Relaxed structures: Ni3Al

In Ni3Al, every Ni atom was replaced by Fe or Pd. Each began in the structure of Ni3Al, and the atoms and the lattice relaxed within its symmetry.

Ni3Al (Pm-3m), spin-polarized, relaxed in WC (Quantum ESPRESSO):
{"group": "Pm-3m", "cell": {"a": 3.522}, "sites": [["Al", "1a", 0, 0, 0], ["Ni", "3c", 0, 0.5, 0.5]]}

Ni3Al (Pm-3m), spin-polarized, relaxed in vdW-DF (SIESTA):
{"group": "Pm-3m", "cell": {"a": 3.622}, "sites": [["Al", "1a", 0, 0, 0], ["Ni", "3c", 0, 0.5, 0.5]]}

Fe3Al (Pm-3m), spin-polarized, relaxed in WC (Quantum ESPRESSO):
{"group": "Pm-3m", "cell": {"a": 3.605}, "sites": [["Al", "1a", 0, 0, 0], ["Fe", "3c", 0, 0.5, 0.5]]}

Fe3Al (Pm-3m), spin-polarized, relaxed in vdW-DF (SIESTA):
{"group": "Pm-3m", "cell": {"a": 3.708}, "sites": [["Al", "1a", 0, 0, 0], ["Fe", "3c", 0, 0.5, 0.5]]}

Pd3Al (Pm-3m), unstable to distortion according to a learned potential, relaxed in WC (Quantum ESPRESSO):
{"group": "Pm-3m", "cell": {"a": 3.861}, "sites": [["Al", "1a", 0, 0, 0], ["Pd", "3c", 0, 0.5, 0.5]]}

Pd3Al (Pm-3m), unstable to distortion according to a learned potential, relaxed in vdW-DF (SIESTA):
{"group": "Pm-3m", "cell": {"a": 3.973}, "sites": [["Al", "1a", 0, 0, 0], ["Pd", "3c", 0, 0.5, 0.5]]}

Pd3Al (Pm-3m), held on the lattice of Ni3Al, relaxed in PBEsol (VASP):
{"group": "Pm-3m", "cell": {"a": 3.519}, "sites": [["Al", "1a", 0, 0, 0], ["Pd", "3c", 0, 0.5, 0.5]]}

Pd3Al (Pm-3m), held on the lattice of Ni3Al, relaxed in WC (Quantum ESPRESSO):
{"group": "Pm-3m", "cell": {"a": 3.522}, "sites": [["Al", "1a", 0, 0, 0], ["Pd", "3c", 0, 0.5, 0.5]]}

Pd3Al (Pm-3m), held on the lattice of Ni3Al, relaxed in r2SCAN (VASP):
{"group": "Pm-3m", "cell": {"a": 3.526}, "sites": [["Al", "1a", 0, 0, 0], ["Pd", "3c", 0, 0.5, 0.5]]}

Pd3Al (Pm-3m), held on the lattice of Ni3Al, relaxed in vdW-DF (SIESTA):
{"group": "Pm-3m", "cell": {"a": 3.622}, "sites": [["Al", "1a", 0, 0, 0], ["Pd", "3c", 0, 0.5, 0.5]]}
